Crystal record: ScCuSn (F-43m)

ScCuSn was built from ScAuSn (F-43m) by replacing Au by Cu.

PBEsol: plane-wave DFT (VASP), gave the structure
PET-OMAD-S: machine-learned potential, relaxed for itself

Computing times, on virtual CPUs of a shared Intel Xeon server
Method | k-points | One run
PBEsol (VASP) | 12×12×12 | not given
rSCAN (GPAW) | 12×12×12 | 2.8 min on 2 CPUs
PET-OMAD-S | n/a | under 1 s on 1 CPU
One run is the wall time to compute the 3-atom cell from scratch, at fixed geometry with those k-points, plus any analysis of its bands, orbitals and charges, which differs between methods.

The thermal expansion is from quasi-harmonic theory to first order, for the perfect crystal. Against 85 measured crystals, PBEsol's mean coefficient was typically 8% off in insulators and 12% in metals, mostly too low, and one time in ten a quarter off or more. The phonons were computed in supercells, with k-meshes of their own and a smearing of 0.3 eV. The learned potential's expansion is only a rough guide: typically 10% off PBEsol's, and at times a third or more. A metal's electrons add a small part, which the learned potential leaves out. The heat capacity is that of harmonic phonons and any free electrons at the static lattice, with the work of expansion. Against 97 measured crystals, PBEsol's heat capacity was typically 1.5% off, and one time in ten 5% or more.

data_ScCuSn
_symmetry_space_group_name_H-M 'F-43m'
_symmetry_Int_Tables_number 216
_cell_length_a 6.15
_cell_length_b 6.15
_cell_length_c 6.15
_cell_angle_alpha 90
_cell_angle_beta 90
_cell_angle_gamma 90
loop_
_atom_site_label
_atom_site_fract_x
_atom_site_fract_y
_atom_site_fract_z
Sc1 0 0 0.5
Sn1 0 0 0
Cu1 0.25 0.25 0.25

Method | Formation energy (eV/atom) | Volume per atom (Å³) | Mean linear thermal expansion coefficient at 300 K (10⁻⁶/K) | Heat capacity at constant pressure at 300 K (J/(K·mol of atoms))
PBEsol | −0.593 | 19.39 | 11.0 | 24.0
PET-OMAD-S | −0.609 | 19.36 | 13.3 | 24.0

It has no band gap in PBEsol.

A sample of this composition has been made, with a cell that fits P63mc (Sebastian et al., 2006).

At 0 K, PBEsol finds no imaginary vibration at the zone centre.